BaZnIn (P-6m2)

This crystal was modelled from BaZnIn (C2/m) by relaxing it anew from a structure of space group P-6m2.

r2SCAN: meta-GGA DFT (VASP), gave the structure
PBEsol: plane-wave DFT (Quantum ESPRESSO), relaxed for itself
PET-OMAD-S: machine-learned potential, relaxed for itself
MS-PBEl: meta-GGA DFT (VASP), at the r2SCAN geometry

Computing times, on virtual CPUs of a shared Intel Xeon server
Method | k-points | One run
r2SCAN (VASP) | 9×9×9 | not given
r2SCAN (GPAW) | 9×9×9 | 1.8 min on 6 CPUs
PBEsol (Quantum ESPRESSO) | 9×9×9 | not given
MS-PBEl (VASP) | 9×9×9 | not given
PET-OMAD-S | n/a | under 1 s on 1 CPU
One run is the wall time to compute the 3-atom cell from scratch, at fixed geometry with those k-points, plus any analysis of its bands, orbitals and charges, which differs between methods.

A machine-learned potential finds that this structure, once disturbed, distorts and gains at least 33 meV per atom. The Fermi velocity is from interpolated bands, which at times puts it 10 to 20% too low. MS-PBEl is a meta-GGA “made simple”, meant for molecules on metals. The density of states is a broadened average over interpolated bands, and can be 20% or more from the value at the Fermi level itself.

The crystal is hexagonal (P-6m2). Its primitive cell in POSCAR format:
BaZnIn
1.0
4.9663 0 0
-2.4832 4.301 0
0 0 4.3847
Zn In Ba
1 1 1
Direct
0.3333 0.6667 0.5
0.6667 0.3333 0.5
0 0 0

At 0 K, PET-OMAD-S finds it unstable, with imaginary vibration in a supercell of 48 atoms (down to 43i cm⁻¹). In r2SCAN another structure, of space group C2/m, lies 9 meV/atom lower.

Property | Method and value
Formation energy (eV/atom) | r2SCAN gives −0.404, PBEsol gives −0.306, PET-OMAD-S gives −0.306
Volume per atom (Å³) | r2SCAN gives 31.22, PBEsol gives 29.40, PET-OMAD-S gives 29.86
Bulk modulus (GPa) | PET-OMAD-S gives 30
Density of states at E_F (states/eV per atom) | r2SCAN gives 0.54, PBEsol gives 0.65, MS-PBEl gives 0.65
Mean Fermi velocity (10⁵ m/s) | r2SCAN gives 4.4, PBEsol gives 4.1, MS-PBEl gives 4.0

It has no band gap in r2SCAN, and the states at the Fermi level are mainly In p and Zn p.